Relaxed structures: Sc2In2AlN5

One point defect at a time was put into Sc2In2AlN5: Sc vacancy; In vacancy; H interstitial. The perfect cell has 40 atoms. Its lattice was held, and the atoms relaxed.

Sc2In2AlN5 (R-3m), relaxed in r2SCAN+rVV10:
{"group": "R-3m", "cell": {"a": 3.171, "c": 38.514}, "sites": [["Al", "3a", 0, 0, 0], ["In", "6c", 0, 0, 0.2022], ["N", "3b", 0, 0, 0.5], ["N", "6c", 0, 0, 0.0954], ["N", "6c", 0, 0, 0.3042], ["Sc", "6c", 0, 0, 0.3961]]}

A neutral Sc vacancy in Sc2In2AlN5 (R-3m), 40-atom cell, relaxed in r2SCAN:
{"group": "R3m", "cell": {"a": 6.356, "c": 38.599}, "sites": [["Al", "3a", 0, 0, 0.9999], ["Al", "9b", 0.0206, 0.5103, 0.0027], ["In", "3a", 0, 0, 0.2022], ["In", "3a", 0, 0, 0.7997], ["In", "9b", 0.0025, 0.5012, 0.2025], ["In", "9b", 0.1692, 0.3385, 0.1289], ["N", "3a", 0, 0, 0.0942], ["N", "3a", 0, 0, 0.3048], ["N", "3a", 0, 0, 0.5], ["N", "3a", 0, 0, 0.6954], ["N", "3a", 0, 0, 0.9041], ["N", "9b", 0.0002, 0.5001, 0.9048], ["N", "9b", 0.0138, 0.5069, 0.6932], ["N", "9b", 0.1683, 0.3367, 0.6364], ["N", "9b", 0.1686, 0.3372, 0.8335], ["N", "9b", 0.1763, 0.3525, 0.4307], ["Sc", "3a", 0, 0, 0.6064], ["Sc", "9b", 0.0006, 0.5003, 0.6044], ["Sc", "9b", 0.1671, 0.3341, 0.7286]]}

A neutral Sc vacancy in Sc2In2AlN5 (R-3m), 40-atom cell, relaxed in PBEsol:
{"group": "R3m", "cell": {"a": 6.34, "c": 38.417}, "sites": [["Al", "3a", 0, 0, 0.5], ["Al", "9b", 0.176, 0.352, 0.8307], ["In", "3a", 0, 0, 0.2976], ["In", "3a", 0, 0, 0.7006], ["In", "9b", 0.0053, 0.5026, 0.7047], ["In", "9b", 0.1679, 0.3357, 0.6307], ["N", "3a", 0, 0, 0.1954], ["N", "3a", 0, 0, 0.4062], ["N", "3a", 0, 0, 0.5955], ["N", "3a", 0, 0, 0.8046], ["N", "3a", 0, 0, 0.9999], ["N", "9b", 0.0027, 0.5013, 0.1969], ["N", "9b", 0.0043, 0.5021, 0.9998], ["N", "9b", 0.0191, 0.5095, 0.4031], ["N", "9b", 0.1667, 0.3335, 0.9281], ["N", "9b", 0.1736, 0.3471, 0.1399], ["Sc", "3a", 0, 0, 0.8936], ["Sc", "9b", 0.001, 0.5005, 0.1048], ["Sc", "9b", 0.1669, 0.3338, 0.2288]]}

A neutral Sc vacancy in Sc2In2AlN5 (R-3m), 40-atom cell, relaxed in r2SCAN+rVV10:
{"group": "R3m", "cell": {"a": 6.343, "c": 38.514}, "sites": [["Al", "3a", 0, 0, 0.4999], ["Al", "9b", 0.02, 0.51, 0.5027], ["In", "3a", 0, 0, 0.2996], ["In", "3a", 0, 0, 0.7022], ["In", "9b", 0.0024, 0.5012, 0.7025], ["In", "9b", 0.1692, 0.3384, 0.6289], ["N", "3a", 0, 0, 0.1954], ["N", "3a", 0, 0, 0.4042], ["N", "3a", 0, 0, 0.5943], ["N", "3a", 0, 0, 0.8048], ["N", "3a", 0, 0, 0], ["N", "9b", 0.0002, 0.5001, 0.4048], ["N", "9b", 0.0135, 0.5067, 0.1933], ["N", "9b", 0.1682, 0.3364, 0.1365], ["N", "9b", 0.1686, 0.3372, 0.3335], ["N", "9b", 0.176, 0.3521, 0.9306], ["Sc", "3a", 0, 0, 0.1064], ["Sc", "9b", 0.0005, 0.5003, 0.1044], ["Sc", "9b", 0.1671, 0.3342, 0.2286]]}

A neutral In vacancy in Sc2In2AlN5 (R-3m), 40-atom cell, spin-polarized, relaxed in r2SCAN:
{"group": "R3m", "cell": {"a": 6.356, "c": 38.599}, "sites": [["Al", "3a", 0, 0, 0.0016], ["Al", "9b", 0.1684, 0.3367, 0.3337], ["In", "3a", 0, 0, 0.2046], ["In", "9b", 0.1678, 0.3357, 0.1301], ["In", "9b", 0.1682, 0.3364, 0.5341], ["N", "3a", 0, 0, 0.0955], ["N", "3a", 0, 0, 0.304], ["N", "3a", 0, 0, 0.4996], ["N", "3a", 0, 0, 0.6954], ["N", "3a", 0, 0, 0.9045], ["N", "9b", 0.0016, 0.5008, 0.3043], ["N", "9b", 0.0023, 0.5012, 0.6945], ["N", "9b", 0.0104, 0.5052, 0.0932], ["N", "9b", 0.1677, 0.3354, 0.2385], ["N", "9b", 0.1757, 0.3515, 0.835], ["Sc", "3a", 0, 0, 0.395], ["Sc", "3a", 0, 0, 0.6036], ["Sc", "9b", 0.001, 0.5005, 0.6044], ["Sc", "9b", 0.0079, 0.5039, 0.3984]]}

A neutral In vacancy in Sc2In2AlN5 (R-3m), 40-atom cell, spin-polarized, relaxed in PBEsol (doubtful):
{"group": "R3m", "cell": {"a": 6.34, "c": 38.417}, "sites": [["Al", "3a", 0, 0, 0.9986], ["Al", "9b", 0.0027, 0.5014, 0.9996], ["In", "3a", 0, 0, 0.796], ["In", "9b", 0.0013, 0.5006, 0.2033], ["In", "9b", 0.0047, 0.5023, 0.7992], ["N", "3a", 0, 0, 0.0948], ["N", "3a", 0, 0, 0.3044], ["N", "3a", 0, 0, 0.5005], ["N", "3a", 0, 0, 0.6961], ["N", "3a", 0, 0, 0.905], ["N", "9b", 0.003, 0.5015, 0.0944], ["N", "9b", 0.0172, 0.5086, 0.4981], ["N", "9b", 0.1673, 0.3346, 0.0291], ["N", "9b", 0.1677, 0.3355, 0.6387], ["N", "9b", 0.1715, 0.343, 0.2404], ["Sc", "3a", 0, 0, 0.3963], ["Sc", "3a", 0, 0, 0.605], ["Sc", "9b", 0.167, 0.334, 0.7291], ["Sc", "9b", 0.1705, 0.3411, 0.9351]]}

A neutral In vacancy in Sc2In2AlN5 (R-3m), 40-atom cell, spin-polarized, relaxed in r2SCAN+rVV10:
{"group": "R3m", "cell": {"a": 6.343, "c": 38.514}, "sites": [["Al", "3a", 0, 0, 0.0015], ["Al", "9b", 0.1683, 0.3366, 0.3337], ["In", "3a", 0, 0, 0.2045], ["In", "9b", 0.1678, 0.3356, 0.1301], ["In", "9b", 0.1682, 0.3365, 0.5341], ["N", "3a", 0, 0, 0.0955], ["N", "3a", 0, 0, 0.304], ["N", "3a", 0, 0, 0.4996], ["N", "3a", 0, 0, 0.6954], ["N", "3a", 0, 0, 0.9045], ["N", "9b", 0.0015, 0.5007, 0.3043], ["N", "9b", 0.0023, 0.5012, 0.6946], ["N", "9b", 0.0101, 0.505, 0.0933], ["N", "9b", 0.1677, 0.3354, 0.2385], ["N", "9b", 0.1755, 0.351, 0.8349], ["Sc", "3a", 0, 0, 0.395], ["Sc", "3a", 0, 0, 0.6036], ["Sc", "9b", 0.001, 0.5005, 0.6043], ["Sc", "9b", 0.0077, 0.5039, 0.3984]]}

A neutral H interstitial in Sc2In2AlN5 (R-3m), 40-atom cell, relaxed in r2SCAN:
41
Lattice="6.3557 0 0 3.1778 -5.5042 0 0 -3.6695 -12.8663" pbc="T T T"
N 4.74 -8.292 -11.789
N 7.915 -8.294 -11.792
N 3.151 -5.544 -11.79
N 6.325 -5.545 -11.792
Sc 3.142 -7.376 -10.523
Sc 6.333 -7.383 -10.506
Sc 1.568 -4.648 -10.534
Sc 4.734 -4.639 -10.512
N 6.299 -3.743 -9.261
N 4.753 -6.486 -9.197
N 7.929 -6.471 -9.207
N 3.154 -3.729 -9.219
In 1.489 -2.885 -8.012
In 6.352 -5.542 -7.879
In 4.757 -2.824 -7.898
In 3.178 -5.56 -7.828
N 1.617 -4.578 -6.474
N 4.795 -4.64 -6.459
N 0.054 -1.857 -6.467
H 2.325 -1.857 -6.467
N 3.342 -1.857 -6.467
In 3.174 -3.676 -5.054
In 6.356 -3.658 -5.106
In 7.935 -6.395 -5.036
In 4.666 -6.333 -4.921
N 3.121 -5.475 -3.672
N 6.332 -5.489 -3.714
N 1.575 -2.733 -3.736
N 4.751 -2.748 -3.726
Sc 4.745 -4.57 -2.4
Sc 7.912 -4.58 -2.422
Sc 3.155 -1.835 -2.428
Sc 6.32 -1.843 -2.411
N 3.148 -3.673 -1.142
N 6.328 -3.674 -1.143
N 1.562 -0.927 -1.145
N 4.737 -0.924 -1.142
Al 4.739 -2.772 -0.027
Al 7.916 -2.777 -0.041
Al 3.154 -0.022 -0.034
Al 6.324 -0.022 -0.034

A neutral H interstitial in Sc2In2AlN5 (R-3m), 40-atom cell, relaxed in PBEsol:
41
Lattice="6.3397 0 0 3.1698 -5.4903 0 0 -3.6602 -12.8057" pbc="T T T"
N 4.727 -8.271 -11.729
N 7.894 -8.273 -11.733
N 3.141 -5.531 -11.732
N 6.309 -5.531 -11.733
Sc 3.134 -7.357 -10.477
Sc 6.317 -7.365 -10.461
Sc 1.563 -4.637 -10.488
Sc 4.721 -4.628 -10.467
N 4.74 -6.469 -9.171
N 7.909 -6.454 -9.178
N 3.146 -3.721 -9.193
N 6.281 -3.735 -9.235
In 1.484 -2.882 -7.987
In 4.743 -2.817 -7.868
In 3.172 -5.547 -7.797
In 6.336 -5.531 -7.848
N 1.618 -4.567 -6.443
N 4.788 -4.628 -6.43
N 0.07 -1.852 -6.436
H 2.309 -1.852 -6.436
N 3.343 -1.852 -6.436
In 6.341 -3.648 -5.076
In 7.913 -6.378 -5.005
In 3.166 -3.664 -5.025
In 4.654 -6.314 -4.886
N 6.316 -5.474 -3.68
N 1.57 -2.726 -3.702
N 4.739 -2.741 -3.694
N 3.111 -5.46 -3.638
Sc 4.733 -4.558 -2.385
Sc 7.891 -4.567 -2.406
Sc 3.147 -1.83 -2.412
Sc 6.304 -1.838 -2.396
N 3.139 -3.664 -1.14
N 6.311 -3.664 -1.141
N 1.557 -0.924 -1.143
N 4.725 -0.922 -1.14
Al 4.726 -2.765 -0.027
Al 7.896 -2.77 -0.04
Al 3.145 -0.022 -0.033
Al 6.308 -0.022 -0.033

A neutral H interstitial in Sc2In2AlN5 (R-3m), 40-atom cell, relaxed in r2SCAN+rVV10:
41
Lattice="6.3425 0 0 3.1713 -5.4928 0 0 -3.6619 -12.8379" pbc="T T T"
N 4.731 -8.275 -11.762
N 7.899 -8.277 -11.765
N 3.144 -5.533 -11.764
N 6.313 -5.534 -11.766
Sc 3.137 -7.36 -10.499
Sc 6.321 -7.368 -10.482
Sc 1.564 -4.639 -10.51
Sc 4.724 -4.629 -10.489
N 4.743 -6.472 -9.175
N 7.913 -6.457 -9.185
N 3.149 -3.721 -9.198
N 6.286 -3.735 -9.239
In 1.487 -2.879 -7.994
In 6.339 -5.53 -7.861
In 4.748 -2.817 -7.879
In 3.172 -5.548 -7.811
N 1.612 -4.57 -6.461
N 0.053 -1.853 -6.453
H 2.311 -1.853 -6.453
N 3.329 -1.853 -6.453
N 4.783 -4.63 -6.445
In 6.343 -3.651 -5.094
In 7.919 -6.382 -5.026
In 3.167 -3.669 -5.044
In 4.659 -6.32 -4.911
N 3.115 -5.464 -3.666
N 6.32 -5.478 -3.707
N 1.572 -2.728 -3.73
N 4.742 -2.742 -3.72
Sc 4.736 -4.561 -2.395
Sc 7.896 -4.57 -2.416
Sc 3.15 -1.832 -2.423
Sc 6.308 -1.839 -2.406
N 3.142 -3.666 -1.139
N 6.316 -3.667 -1.141
N 1.559 -0.925 -1.143
N 4.728 -0.922 -1.14
Al 4.729 -2.767 -0.027
Al 7.901 -2.771 -0.04
Al 3.147 -0.022 -0.034
Al 6.312 -0.022 -0.034
